Relaxed structures: Sn2SiGe3

In Sn2SiGe3, one Sn atom in 8 (next to 3 Ge and 1 Si) was replaced by Al, Ga or In. All runs used one cell of 24 atoms, in which the atoms and the lattice relaxed.

Sn2SiGe3 (P3m1), relaxed in LDA (CP2K):
{"group": "P3m1", "cell": {"a": 4.131, "c": 10.135}, "sites": [["Ge", "1b", "1/3", "2/3", 0.1671], ["Ge", "1c", "2/3", "1/3", 0.5811], ["Ge", "1c", "2/3", "1/3", 0.8204], ["Si", "1a", 0, 0, 0.5114], ["Sn", "1a", 0, 0, 0.2587], ["Sn", "1b", "1/3", "2/3", 0.9113]]}

Al substituting for Sn (next to 3 Ge and 1 Si) in Sn2SiGe3 (P3m1), 1 in 8, relaxed in r2SCAN (VASP):
{"group": "P3m1", "cell": {"a": 8.328, "c": 10.286}, "sites": [["Al", "1a", 0, 0, 0.7381], ["Ge", "1b", "1/3", "2/3", 0.1795], ["Ge", "1b", "1/3", "2/3", 0.4192], ["Ge", "1c", "2/3", "1/3", 0.8312], ["Ge", "3d", 0.1577, 0.3154, 0.829], ["Ge", "3d", 0.3307, 0.1653, 0.4211], ["Ge", "3d", 0.3323, 0.1662, 0.1818], ["Si", "1a", 0, 0, 0.4977], ["Si", "3d", 0.5003, 0.0006, 0.4897], ["Sn", "1c", "2/3", "1/3", 0.087], ["Sn", "3d", 0.0057, 0.5028, 0.7436], ["Sn", "3d", 0.1665, 0.3329, 0.084]]}

Al substituting for Sn (next to 3 Ge and 1 Si) in Sn2SiGe3 (P3m1), 1 in 8, relaxed in PBEsol (GPAW):
{"group": "P3m1", "cell": {"a": 8.316, "c": 10.273}, "sites": [["Al", "1a", 0, 0, 0.7365], ["Ge", "1b", "1/3", "2/3", 0.1795], ["Ge", "1b", "1/3", "2/3", 0.4199], ["Ge", "1c", "2/3", "1/3", 0.8304], ["Ge", "3d", 0.1576, 0.3153, 0.8293], ["Ge", "3d", 0.331, 0.1655, 0.4217], ["Ge", "3d", 0.3327, 0.1664, 0.1817], ["Si", "1a", 0, 0, 0.4965], ["Si", "3d", 0.5003, 0.0005, 0.49], ["Sn", "1c", "2/3", "1/3", 0.086], ["Sn", "3d", 0.0063, 0.5031, 0.7436], ["Sn", "3d", 0.1665, 0.3329, 0.084]]}

Al substituting for Sn (next to 3 Ge and 1 Si) in Sn2SiGe3 (P3m1), 1 in 8, relaxed in LDA (CP2K):
{"group": "P3m1", "cell": {"a": 8.2, "c": 10.122}, "sites": [["Al", "1a", 0, 0, 0.7377], ["Ge", "1b", "1/3", "2/3", 0.1792], ["Ge", "1b", "1/3", "2/3", 0.4191], ["Ge", "1c", "2/3", "1/3", 0.8307], ["Ge", "3d", 0.1579, 0.3158, 0.8295], ["Ge", "3d", 0.331, 0.1655, 0.4207], ["Ge", "3d", 0.3327, 0.1663, 0.1811], ["Si", "1a", 0, 0, 0.4968], ["Si", "3d", 0.5003, 0.0006, 0.4902], ["Sn", "1c", "2/3", "1/3", 0.0866], ["Sn", "3d", 0.0058, 0.5029, 0.744], ["Sn", "3d", 0.1665, 0.333, 0.0845]]}

Ga substituting for Sn (next to 3 Ge and 1 Si) in Sn2SiGe3 (P3m1), 1 in 8, relaxed in r2SCAN (VASP):
{"group": "P3m1", "cell": {"a": 8.321, "c": 10.27}, "sites": [["Ga", "1a", 0, 0, 0.7364], ["Ge", "1b", "1/3", "2/3", 0.1782], ["Ge", "1b", "1/3", "2/3", 0.4186], ["Ge", "1c", "2/3", "1/3", 0.8321], ["Ge", "3d", 0.1566, 0.3133, 0.8278], ["Ge", "3d", 0.3304, 0.1652, 0.422], ["Ge", "3d", 0.3317, 0.1659, 0.1824], ["Si", "1a", 0, 0, 0.4999], ["Si", "3d", 0.5003, 0.0006, 0.4896], ["Sn", "1c", "2/3", "1/3", 0.0884], ["Sn", "3d", 0.0053, 0.5026, 0.7435], ["Sn", "3d", 0.1661, 0.3321, 0.0835]]}

Ga substituting for Sn (next to 3 Ge and 1 Si) in Sn2SiGe3 (P3m1), 1 in 8, relaxed in PBEsol (GPAW):
{"group": "P3m1", "cell": {"a": 8.311, "c": 10.26}, "sites": [["Ga", "1a", 0, 0, 0.736], ["Ge", "1b", "1/3", "2/3", 0.1783], ["Ge", "1b", "1/3", "2/3", 0.4193], ["Ge", "1c", "2/3", "1/3", 0.8313], ["Ge", "3d", 0.1568, 0.3137, 0.8283], ["Ge", "3d", 0.3307, 0.1653, 0.4224], ["Ge", "3d", 0.3321, 0.1661, 0.1821], ["Si", "1a", 0, 0, 0.4985], ["Si", "3d", 0.5002, 0.0005, 0.4899], ["Sn", "1c", "2/3", "1/3", 0.0873], ["Sn", "3d", 0.0059, 0.5029, 0.7435], ["Sn", "3d", 0.1661, 0.3323, 0.0835]]}

Ga substituting for Sn (next to 3 Ge and 1 Si) in Sn2SiGe3 (P3m1), 1 in 8, relaxed in LDA (CP2K):
{"group": "P3m1", "cell": {"a": 8.193, "c": 10.107}, "sites": [["Ga", "1a", 0, 0, 0.7368], ["Ge", "1b", "1/3", "2/3", 0.1777], ["Ge", "1b", "1/3", "2/3", 0.4184], ["Ge", "1c", "2/3", "1/3", 0.8317], ["Ge", "3d", 0.1569, 0.3138, 0.8282], ["Ge", "3d", 0.3305, 0.1652, 0.4215], ["Ge", "3d", 0.332, 0.166, 0.1816], ["Si", "1a", 0, 0, 0.4997], ["Si", "3d", 0.5003, 0.0005, 0.4901], ["Sn", "1c", "2/3", "1/3", 0.088], ["Sn", "3d", 0.0053, 0.5027, 0.7439], ["Sn", "3d", 0.1661, 0.3322, 0.0838]]}

In substituting for Sn (next to 3 Ge and 1 Si) in Sn2SiGe3 (P3m1), 1 in 8, relaxed in LDA (CP2K):
{"group": "P3m1", "cell": {"a": 8.238, "c": 10.193}, "sites": [["Ge", "1b", "1/3", "2/3", 0.1834], ["Ge", "1b", "1/3", "2/3", 0.421], ["Ge", "1c", "2/3", "1/3", 0.8302], ["Ge", "3d", 0.1642, 0.3284, 0.8353], ["Ge", "3d", 0.333, 0.1665, 0.4177], ["Ge", "3d", 0.3351, 0.1675, 0.1793], ["In", "1a", 0, 0, 0.7347], ["Si", "1a", 0, 0, 0.4856], ["Si", "3d", 0.5002, 0.0003, 0.4901], ["Sn", "1c", "2/3", "1/3", 0.0843], ["Sn", "3d", 0.0041, 0.5021, 0.7429], ["Sn", "3d", 0.1674, 0.3348, 0.0884]]}
